Relaxed structures: Au8ZnAl2

Films of Au8ZnAl2 were cut with (001), (010) or (100) faces. Each has the bulk's composition, and bare surfaces. Indices refer to the conventional cell of the ordered crystal (P-1). The in-plane lattice was held at the bulk's, and all atoms relaxed.

Au8ZnAl2 (P-1), relaxed in r2SCAN:
{"group": "P-1", "cell": {"a": 4.822, "b": 6.0, "c": 7.426, "alpha": 109.19, "beta": 107.66, "gamma": 95.98}, "sites": [["Al", "2i", 0.2686, 0.3715, 0.6768], ["Au", "2i", 0.1754, 0.9563, 0.3734], ["Au", "2i", 0.2159, 0.4448, 0.3367], ["Au", "2i", 0.2912, 0.6476, 0.0374], ["Au", "2i", 0.3706, 0.8616, 0.7602], ["Zn", "1a", 0, 0, 0]]}

The (001) surface of Au8ZnAl2 (P-1), 13.2 Å film, relaxed in r2SCAN:
22
Lattice="4.8212 -0.0502 0 -0.565 5.9742 0 0 0 24.5495" pbc="T T F"
Au 1.731 0.997 6.787
Au 4.264 2.454 6.83
Au 1.974 4.026 6.845
Al -0.461 5.06 6.863
Au 3.69 0.279 8.705
Zn 2.163 2.467 9.03
Au 0.542 4.608 9.266
Au 4.529 2.214 10.589
Al 3.907 5.521 11.099
Au 2.082 0.697 11.172
Au 2.102 3.709 11.46
Au 4.438 3.84 13.089
Au 0.202 0.928 13.378
Al 2.634 2.028 13.451
Au 2.011 5.335 13.96
Au 1.177 2.992 15.283
Zn -0.444 5.132 15.52
Au 3.415 1.296 15.844
Al 2.18 2.539 17.686
Au -0.255 3.573 17.705
Au 2.276 5.095 17.719
Au 0.553 0.628 17.762

The (100) surface of Au8ZnAl2 (P-1), 9.0 Å film, relaxed in r2SCAN:
22
Lattice="6.0007 -0.0459 0 -2.3893 7.0326 0 0 0 20.7699" pbc="T T F"
Au 3.957 1.06 6.813
Zn 0.46 1.5 6.82
Au -0.781 3.723 6.847
Au 2.279 3.283 7.11
Al 0.941 5.536 7.227
Au 3.443 5.878 7.167
Au 1.882 0.219 8.461
Al 3.92 4.081 9.096
Au 4.505 -0.016 9.534
Au 0.356 4.776 9.675
Au 2.087 2.517 10.14
Au -0.817 2.436 10.63
Au 0.914 0.178 11.095
Au 2.766 4.924 11.236
Al 3.351 0.826 11.674
Au -0.611 4.734 12.309
Al -2.061 6.45 13.543
Au 1.439 6.062 13.602
Au 4.992 1.624 13.66
Au 2.051 1.23 13.923
Zn 0.81 3.453 13.95
Au 3.314 3.847 13.957

The (100) surface of Au8ZnAl2 (P-1), 9.0 Å film, relaxed in PBEsol:
22
Lattice="5.797 0 0 -2.2545 7.0209 0 0 0 20.7699" pbc="T T F"
Au -0.861 3.753 6.842
Au 3.63 1.212 6.947
Zn 0.422 1.55 6.952
Al 0.727 5.739 7.032
Au 3.31 6.026 6.985
Au 2.084 3.488 7.13
Au 1.672 0.172 8.714
Al 3.708 4.359 9.121
Au 0.489 4.667 9.442
Au 2.227 6.994 9.424
Au 2.109 2.502 10.242
Au 4.953 2.466 10.528
Au 0.776 0.3 11.328
Au 2.581 4.995 11.346
Al 3.354 0.609 11.649
Au -0.407 4.795 12.056
Au 4.978 1.48 13.64
Al -1.717 6.25 13.738
Zn 0.843 3.418 13.818
Au 3.432 3.756 13.823
Au 1.498 5.963 13.785
Au 2.126 1.215 13.928
